Cubic Rb3MnH6 from first principles

This crystal was derived from K3ReH6 (Fm-3m) by replacing K by Cs, then replacing Cs by Rb, then replacing Re by Mn.

How was it computed?
VASP relaxed the cell in r2SCAN, with PBE PAW potentials (H, Mn_pv, Rb_sv), a 520 eV cutoff, Gaussian smearing of 0.1 eV. A copy was also relaxed with PBEsol (Quantum ESPRESSO).

Computing times, on virtual CPUs of a shared Intel Xeon server
Method | k-points | One run
r2SCAN (VASP) | 6×6×6 | not given
r2SCAN (GPAW) | 6×6×6 | 2 min on 4 CPUs
PBEsol (Quantum ESPRESSO) | 6×6×6 | not given
r2SCAN+SOC (VASP) | 6×6×6 | not given
HLE17 (VASP) | 6×6×6 | not given
HSEsol (VASP) | 3×3×3 | not given
PBEsol+DMFT (w2dynamics) | 8×8×8 | not given
One run is the wall time to compute the 10-atom cell from scratch, at fixed geometry with those k-points, plus any analysis of its bands, orbitals and charges, which differs between methods. DMFT's k-points and times are for primitive cells, which can have fewer atoms, and one run covers its bands and all the iterations of its loop.

r2SCAN tends to overstate a metal's moments. The formation energy's elemental references include antiferromagnetic fcc Mn. Bulk Rb3MnH6 was computed with parallel spins. At its relaxed geometry under PBEsol, one antiparallel start ends about 40 meV per magnetic atom higher, and no other order was tried. That test may not hold for r2SCAN, which finds much larger moments.

What does the calculation predict?
Property | Method and value
Formation energy (eV/atom) | r2SCAN gives −0.184, PBEsol gives −0.153
Spin moment per atom (μB) | r2SCAN gives 0.20, PBEsol gives 0.20
Volume per atom (Å³) | r2SCAN gives 16.41, PBEsol gives 15.89
Bulk modulus (GPa) | r2SCAN gives 25

It has no band gap in r2SCAN, and the states at the Fermi level are mainly Mn d. HLE17 in the program VASP disagrees on the spin moment per atom, giving 0.40 μB. BLYP in the program VASP disagrees on the volume per atom, giving 17.81 Å³. The hybrid HSE06 in the program VASP has no result, as it failed a test of convergence. Dynamical mean-field theory (PBEsol+DMFT in w2dynamics; U = 6 eV and J = 0.76 eV on Mn d) describes the paramagnet at 600 K. Such results depend on U and J, and a gap is typically 0.6 eV off. The paramagnet is an insulator, whose states are 94% Mn d just below the gap and 75% just above. It has a gap of about 0.8 eV and unscreened d moments of up to 2.2 μB.

What is known of its stability?
At 0 K, r2SCAN in the program GPAW finds almost no stiffness against one strain.

Where are the atoms?
{"space_group": "Fm-3m (No. 225)", "abc_angstrom": [8.691, 8.691, 8.691], "angles": [90, 90, 90], "sites": [["H", "24e", 0, 0, 0.309], ["Rb", "4a", 0, 0, 0], ["Rb", "8c", 0.25, 0.25, 0.25], ["Mn", "4b", 0, 0, 0.5]]}